Relaxed structures: BaSnCO

Hydrostatic pressure was applied to BaSnCO. The atoms and the lattice relaxed at each pressure.

BaSnCO (P3m1), unstable to distortion according to a learned potential, relaxed in PBEsol (VASP):
{"group": "P3m1", "cell": {"a": 3.776, "c": 6.561}, "sites": [["Ba", "1a", 0, 0, 0.4845], ["C", "1a", 0, 0, 0.9337], ["O", "1c", "2/3", "1/3", 0.3285], ["Sn", "1c", "2/3", "1/3", 0.0033]]}

BaSnCO (P3m1), unstable to distortion according to a learned potential, relaxed in rSCAN (VASP):
{"group": "P3m1", "cell": {"a": 3.791, "c": 6.609}, "sites": [["Ba", "1a", 0, 0, 0.4845], ["C", "1a", 0, 0, 0.9349], ["O", "1c", "2/3", "1/3", 0.3255], ["Sn", "1c", "2/3", "1/3", 0.005]]}

BaSnCO (P3m1), unstable to distortion according to a learned potential, relaxed in PBE (CP2K):
{"group": "P3m1", "cell": {"a": 3.879, "c": 6.746}, "sites": [["Ba", "1a", 0, 0, 0.4848], ["C", "1a", 0, 0, 0.9314], ["O", "1c", "2/3", "1/3", 0.329], ["Sn", "1c", "2/3", "1/3", 0.0048]]}

BaSnCO (P3m1), at 1 GPa, relaxed in PBEsol (VASP):
{"group": "P3m1", "cell": {"a": 3.758, "c": 6.534}, "sites": [["Ba", "1a", 0, 0, 0.4859], ["C", "1a", 0, 0, 0.9333], ["O", "1c", "2/3", "1/3", 0.3282], ["Sn", "1c", "2/3", "1/3", 0.0027]]}

BaSnCO (P3m1), at 1 GPa, relaxed in PBE (CP2K):
{"group": "P3m1", "cell": {"a": 3.856, "c": 6.714}, "sites": [["Ba", "1a", 0, 0, 0.4863], ["C", "1a", 0, 0, 0.9311], ["O", "1c", "2/3", "1/3", 0.3285], ["Sn", "1c", "2/3", "1/3", 0.004]]}

BaSnCO (P3m1), at 2 GPa, relaxed in PBEsol (VASP):
{"group": "P3m1", "cell": {"a": 3.741, "c": 6.507}, "sites": [["Ba", "1a", 0, 0, 0.4871], ["C", "1a", 0, 0, 0.9328], ["O", "1c", "2/3", "1/3", 0.328], ["Sn", "1c", "2/3", "1/3", 0.0021]]}

BaSnCO (P3m1), at 2 GPa, relaxed in PBE (CP2K):
{"group": "P3m1", "cell": {"a": 3.835, "c": 6.684}, "sites": [["Ba", "1a", 0, 0, 0.4877], ["C", "1a", 0, 0, 0.9309], ["O", "1c", "2/3", "1/3", 0.3281], ["Sn", "1c", "2/3", "1/3", 0.0033]]}

BaSnCO (P3m1), at 3 GPa, relaxed in PBEsol (VASP):
{"group": "P3m1", "cell": {"a": 3.726, "c": 6.482}, "sites": [["Ba", "1a", 0, 0, 0.4882], ["C", "1a", 0, 0, 0.9325], ["O", "1c", "2/3", "1/3", 0.3278], ["Sn", "1c", "2/3", "1/3", 0.0015]]}

BaSnCO (P3m1), at 3 GPa, relaxed in PBE (CP2K):
{"group": "P3m1", "cell": {"a": 3.816, "c": 6.655}, "sites": [["Ba", "1a", 0, 0, 0.4889], ["C", "1a", 0, 0, 0.9307], ["O", "1c", "2/3", "1/3", 0.3277], ["Sn", "1c", "2/3", "1/3", 0.0026]]}

BaSnCO (P3m1), at 4 GPa, relaxed in PBEsol (VASP):
{"group": "P3m1", "cell": {"a": 3.712, "c": 6.458}, "sites": [["Ba", "1a", 0, 0, 0.4892], ["C", "1a", 0, 0, 0.9322], ["O", "1c", "2/3", "1/3", 0.3276], ["Sn", "1c", "2/3", "1/3", 0.001]]}

BaSnCO (P3m1), at 4 GPa, relaxed in rSCAN (VASP):
{"group": "P3m1", "cell": {"a": 3.728, "c": 6.51}, "sites": [["Ba", "1a", 0, 0, 0.4892], ["C", "1a", 0, 0, 0.9329], ["O", "1c", "2/3", "1/3", 0.325], ["Sn", "1c", "2/3", "1/3", 0.0029]]}

BaSnCO (P3m1), at 4 GPa, relaxed in PBE (CP2K):
{"group": "P3m1", "cell": {"a": 3.798, "c": 6.629}, "sites": [["Ba", "1a", 0, 0, 0.49], ["C", "1a", 0, 0, 0.9306], ["O", "1c", "2/3", "1/3", 0.3273], ["Sn", "1c", "2/3", "1/3", 0.0021]]}
